Ag5Te2Cl (C2/m)

This crystal was modelled from Ag5Se2Cl (C2/m) by replacing Se by Te.

How was it computed?
We optimised the atoms and lattice with plane-wave HSE06 in VASP, keeping the symmetry. We then ran rSCAN (GPAW) and mTASK (VASP) on the result. For comparison we relaxed it with r2SCAN (VASP).

Computing times, on virtual CPUs of a shared Intel Xeon server
Method | k-points | One run
HSE06 (VASP) | 3×3×2 | not given
r2SCAN (VASP) | 6×6×4 | not given
rSCAN (GPAW) | 6×6×4 | 3.6 min on 8 CPUs
mTASK (VASP) | 6×6×4 | not given
PBE0-1/3 (VASP) | 3×3×2 | not given
G0W0@HSE06 (VASP) | 3×3×2 | not given
One run is the wall time to compute the 8-atom cell from scratch, at fixed geometry with those k-points, plus any analysis of its bands, orbitals and charges, which differs between methods. Semilocal runs correct the energies, forces and stresses of HSE06 (VASP) for a coarse k-mesh, and a single run's time leaves them out.

Spin-orbit coupling is left out of the properties listed below, though the crystal holds Te. mTASK is a more strongly nonlocal form of the meta-GGA TASK, made for the gaps of low-dimensional materials. The HSE06 k-mesh is coarse, which can put its gap about 0.05 eV off.

Where are the atoms?
Monoclinic, C2/m (No. 12), with a = 7.153 Å, b = 7.297 Å, c = 9.020 Å, β = 112.9°
Cl 2b (0, 1/2, 0)
Te 4i (0.154, 0, 0.330)
Ag 2a (0, 0, 0), 8j (0.392, 0.211, 0.215)

What does the calculation predict?
Property | HSE06 | r2SCAN | rSCAN | mTASK
Band gap (eV) | 2.19 | 1.30 | 1.68 | 2.33
Formation energy (eV/atom) | −0.236 | −0.184 | n/a | n/a
Volume per atom (Å³) | 27.11 | 25.08 | n/a | n/a
Harmonic-mean electron mass (m_e) | 0.399 | 0.382 | n/a | 0.468
Harmonic-mean hole mass (m_e) | 0.56 | 0.55 | n/a | 0.56

PBE0-1/3 typically makes a semiconductor's gap 1.1 eV too wide. The hybrid PBE0-1/3 in the program VASP disagrees on the band gap, giving 3.34 eV. PBEsol in the program VASP disagrees on the harmonic-mean electron mass, giving 0.225 m_e. The machine-learned potential PET-OMat-S has no result, as it relaxes the crystal to another structure.

What is known of its stability?
At 0 K, PBEsol in the program VASP finds it unstable, with imaginary vibration at the zone centre (down to 32i cm⁻¹).